LuPtGa2 (P4/mmm)

This crystal was modelled from LuPtIn2 (P4/mmm; itself made from LuIn3 by substitution) by replacing In by Ga.

Method
We optimised the atoms and lattice with plane-wave PBEsol in GPAW, keeping the symmetry. For comparison we relaxed it with the machine-learned potential PET-OMat-S.

Computing times, on virtual CPUs of a shared server
Method | k-points | One run
PBEsol (GPAW) | 10×10×9 | 1.9 min on 2 CPUs
PET-OMat-S | n/a | under 1 s on 1 CPU
One run is the wall time to compute the 4-atom cell from scratch, at fixed geometry with those k-points, plus any analysis of its bands, orbitals and charges, which differs between methods.

A machine-learned potential finds that this structure, once disturbed, distorts and gains at least 57 meV per atom. The density of states is a broadened average over interpolated bands, and can be 20% or more from the value at the Fermi level itself. The Fermi velocity is from interpolated bands, which at times puts it 10 to 20% too low.

Properties
Formation energy (eV/atom): PBEsol gives −0.704, PET-OMat-S gives −0.697
Volume per atom (Å³): PBEsol gives 17.36, PET-OMat-S gives 18.10
Bulk modulus (GPa): PET-OMat-S gives 100
Density of states at E_F (states/eV per atom): PBEsol gives 0.48
Mean Fermi velocity (10⁵ m/s): PBEsol gives 7.3

It has no band gap in PBEsol, and the states at the Fermi level are mainly Pt d, Ga p and Lu d.

Stability
At 0 K, PET-OMat-S finds it unstable, with imaginary vibration in a supercell of 32 atoms (down to 72i cm⁻¹).

Structure
The crystal is tetragonal (P4/mmm). Its primitive cell in extended XYZ format, in Å:
4
Lattice="4.0437 0 0 0 4.0437 0 0 0 4.2461" pbc="T T T"
Ga 0 2.022 2.123
Ga 2.022 0 2.123
Lu 0 0 0
Pt 2.022 2.022 0